Relaxed structures: CaPt3P

In CaPt3P, every Ca atom was replaced by Sr or Y. Each began in the structure of CaPt3P, and the atoms and the lattice relaxed within its symmetry.

CaPt3P (I4mm), relaxed in rev-vdW-DF2 (VASP):
{"group": "I4mm", "cell": {"a": 4.008, "c": 10.885}, "sites": [["Ca", "2a", 0, 0, 0.9994], ["P", "2a", 0, 0, 0.3749], ["Pt", "2a", 0, 0, 0.5785], ["Pt", "4b", 0, 0.5, 0.2579]]}

CaPt3P (I4mm), relaxed in BEEF-vdW (VASP):
{"group": "I4mm", "cell": {"a": 4.072, "c": 10.946}, "sites": [["Ca", "2a", 0, 0, 0.0001], ["P", "2a", 0, 0, 0.3727], ["Pt", "2a", 0, 0, 0.5764], ["Pt", "4b", 0, 0.5, 0.2598]]}

CaPt3P (I4mm), relaxed in HSE06 (our DFT code):
{"group": "I4mm", "cell": {"a": 4.009, "c": 10.797}, "sites": [["Ca", "2a", 0, 0, 0.0003], ["P", "2a", 0, 0, 0.3727], ["Pt", "2a", 0, 0, 0.5767], ["Pt", "4b", 0, 0.5, 0.2595]]}

CaPt3P (I4mm), relaxed in optB88-vdW (CP2K):
{"group": "I4mm", "cell": {"a": 4.046, "c": 10.966}, "sites": [["Ca", "2a", 0, 0, 0.0005], ["P", "2a", 0, 0, 0.375], ["Pt", "2a", 0, 0, 0.5787], ["Pt", "4b", 0, 0.5, 0.2572]]}

SrPt3P (I4mm), relaxed in PBEsol (our DFT code):
{"group": "I4mm", "cell": {"a": 4.072, "c": 10.765}, "sites": [["P", "2a", 0, 0, 0.3717], ["Pt", "2a", 0, 0, 0.5804], ["Pt", "4b", 0, 0.5, 0.258], ["Sr", "2a", 0, 0, 0.0005]]}

SrPt3P (I4mm), relaxed in rev-vdW-DF2 (VASP):
{"group": "I4mm", "cell": {"a": 4.12, "c": 10.811}, "sites": [["P", "2a", 0, 0, 0.3711], ["Pt", "2a", 0, 0, 0.5803], ["Pt", "4b", 0, 0.5, 0.2582], ["Sr", "2a", 0, 0, 0.0006]]}

SrPt3P (I4mm), relaxed in BEEF-vdW (VASP):
{"group": "I4mm", "cell": {"a": 4.219, "c": 10.738}, "sites": [["P", "2a", 0, 0, 0.367], ["Pt", "2a", 0, 0, 0.5782], ["Pt", "4b", 0, 0.5, 0.2608], ["Sr", "2a", 0, 0, 0.0018]]}

SrPt3P (I4mm), relaxed in r2SCAN+SOC (our DFT code):
{"group": "I4mm", "cell": {"a": 4.123, "c": 10.725}, "sites": [["P", "2a", 0, 0, 0.3702], ["Pt", "2a", 0, 0, 0.5805], ["Pt", "4b", 0, 0.5, 0.2586], ["Sr", "2a", 0, 0, 0.0007]]}

SrPt3P (I4mm), relaxed in HSE06 (our DFT code):
{"group": "I4mm", "cell": {"a": 4.124, "c": 10.709}, "sites": [["P", "2a", 0, 0, 0.3681], ["Pt", "2a", 0, 0, 0.5783], ["Pt", "4b", 0, 0.5, 0.2602], ["Sr", "2a", 0, 0, 0.0018]]}

SrPt3P (I4mm), relaxed in optB88-vdW (CP2K):
{"group": "I4mm", "cell": {"a": 4.165, "c": 10.876}, "sites": [["P", "2a", 0, 0, 0.3713], ["Pt", "2a", 0, 0, 0.5808], ["Pt", "4b", 0, 0.5, 0.2578], ["Sr", "2a", 0, 0, 0.001]]}

YPt3P (I4mm), relaxed in rev-vdW-DF2 (VASP):
{"group": "I4mm", "cell": {"a": 3.983, "c": 10.953}, "sites": [["P", "2a", 0, 0, 0.3757], ["Pt", "2a", 0, 0, 0.5794], ["Pt", "4b", 0, 0.5, 0.2585], ["Y", "2a", 0, 0, 0.9966]]}

YPt3P (I4mm), relaxed in BEEF-vdW (VASP):
{"group": "I4mm", "cell": {"a": 4.022, "c": 11.033}, "sites": [["P", "2a", 0, 0, 0.375], ["Pt", "2a", 0, 0, 0.5782], ["Pt", "4b", 0, 0.5, 0.2601], ["Y", "2a", 0, 0, 0.9951]]}

YPt3P (I4mm), relaxed in r2SCAN+SOC (our DFT code):
{"group": "I4mm", "cell": {"a": 3.978, "c": 10.908}, "sites": [["P", "2a", 0, 0, 0.3754], ["Pt", "2a", 0, 0, 0.5792], ["Pt", "4b", 0, 0.5, 0.2586], ["Y", "2a", 0, 0, 0.9967]]}

YPt3P (I4mm), relaxed in HSE06 (our DFT code):
{"group": "I4mm", "cell": {"a": 3.962, "c": 10.946}, "sites": [["P", "2a", 0, 0, 0.3749], ["Pt", "2a", 0, 0, 0.5777], ["Pt", "4b", 0, 0.5, 0.2598], ["Y", "2a", 0, 0, 0.9964]]}

YPt3P (I4mm), relaxed in optB88-vdW (CP2K):
{"group": "I4mm", "cell": {"a": 4.015, "c": 11.035}, "sites": [["P", "2a", 0, 0, 0.3758], ["Pt", "2a", 0, 0, 0.5794], ["Pt", "4b", 0, 0.5, 0.2579], ["Y", "2a", 0, 0, 0.9977]]}

SrPt3P (I4mm), held on the lattice of CaPt3P, relaxed in r2SCAN (our DFT code):
{"group": "I4mm", "cell": {"a": 4.011, "c": 10.822}, "sites": [["P", "2a", 0, 0, 0.3728], ["Pt", "2a", 0, 0, 0.5791], ["Pt", "4b", 0, 0.5, 0.2585], ["Sr", "2a", 0, 0, 0.9998]]}

SrPt3P (I4mm), held on the lattice of CaPt3P, relaxed in PBEsol (our DFT code):
{"group": "I4mm", "cell": {"a": 3.979, "c": 10.794}, "sites": [["P", "2a", 0, 0, 0.374], ["Pt", "2a", 0, 0, 0.5803], ["Pt", "4b", 0, 0.5, 0.2575], ["Sr", "2a", 0, 0, 0.9993]]}

SrPt3P (I4mm), held on the lattice of CaPt3P, relaxed in rev-vdW-DF2 (VASP):
{"group": "I4mm", "cell": {"a": 4.008, "c": 10.886}, "sites": [["P", "2a", 0, 0, 0.3741], ["Pt", "2a", 0, 0, 0.5802], ["Pt", "4b", 0, 0.5, 0.2576], ["Sr", "2a", 0, 0, 0.9992]]}

SrPt3P (I4mm), held on the lattice of CaPt3P, relaxed in BEEF-vdW (VASP):
{"group": "I4mm", "cell": {"a": 4.072, "c": 10.946}, "sites": [["P", "2a", 0, 0, 0.3722], ["Pt", "2a", 0, 0, 0.5783], ["Pt", "4b", 0, 0.5, 0.2594], ["Sr", "2a", 0, 0, 0.9993]]}

SrPt3P (I4mm), held on the lattice of CaPt3P, relaxed in r2SCAN+SOC (our DFT code):
{"group": "I4mm", "cell": {"a": 4.007, "c": 10.805}, "sites": [["P", "2a", 0, 0, 0.3731], ["Pt", "2a", 0, 0, 0.5801], ["Pt", "4b", 0, 0.5, 0.258], ["Sr", "2a", 0, 0, 0.9994]]}

SrPt3P (I4mm), held on the lattice of CaPt3P, relaxed in HSE06 (our DFT code):
{"group": "I4mm", "cell": {"a": 4.009, "c": 10.799}, "sites": [["P", "2a", 0, 0, 0.3719], ["Pt", "2a", 0, 0, 0.5784], ["Pt", "4b", 0, 0.5, 0.2591], ["Sr", "2a", 0, 0, 0.0002]]}

SrPt3P (I4mm), held on the lattice of CaPt3P, relaxed in optB88-vdW (CP2K):
{"group": "I4mm", "cell": {"a": 4.045, "c": 10.967}, "sites": [["P", "2a", 0, 0, 0.3744], ["Pt", "2a", 0, 0, 0.5804], ["Pt", "4b", 0, 0.5, 0.2571], ["Sr", "2a", 0, 0, 0.9995]]}
